Relaxed structures: KNO3

Biaxial strain was applied to KNO3 in the (001) plane. Positive strain is tensile. The atoms and the rest of the lattice relaxed, so that the only stress is the imposed one.

KNO3 (Pnma), +1% biaxial strain in the (001) plane, relaxed in LDA (Quantum ESPRESSO):
{"group": "Pnma", "cell": {"a": 5.939, "b": 5.315, "c": 8.838}, "sites": [["K", "4c", 0.2429, 0.75, 0.0841], ["N", "4c", 0.0959, 0.75, 0.7435], ["O", "4c", 0.1022, 0.75, 0.602], ["O", "8d", 0.0949, 0.546, 0.8146]]}

KNO3 (Pnma), +2% biaxial strain in the (001) plane, relaxed in LDA (Quantum ESPRESSO):
{"group": "Pnma", "cell": {"a": 5.998, "b": 5.368, "c": 8.746}, "sites": [["K", "4c", 0.2409, 0.75, 0.0851], ["N", "4c", 0.0943, 0.75, 0.7415], ["O", "4c", 0.1025, 0.75, 0.5987], ["O", "8d", 0.0924, 0.548, 0.8135]]}

KNO3 (Pnma), +3% biaxial strain in the (001) plane, relaxed in LDA (Quantum ESPRESSO):
{"group": "Pnma", "cell": {"a": 6.057, "b": 5.42, "c": 8.648}, "sites": [["K", "4c", 0.2389, 0.75, 0.0863], ["N", "4c", 0.0928, 0.75, 0.7393], ["O", "4c", 0.1028, 0.75, 0.5951], ["O", "8d", 0.09, 0.5499, 0.8123]]}

KNO3 (Pnma), +3% biaxial strain in the (001) plane, other dimensions held, relaxed in LDA (Quantum ESPRESSO):
{"group": "Pnma", "cell": {"a": 6.057, "b": 5.42, "c": 8.924}, "sites": [["K", "4c", 0.2431, 0.75, 0.0849], ["N", "4c", 0.0918, 0.75, 0.7435], ["O", "4c", 0.0974, 0.75, 0.6034], ["O", "8d", 0.0911, 0.5498, 0.814]]}
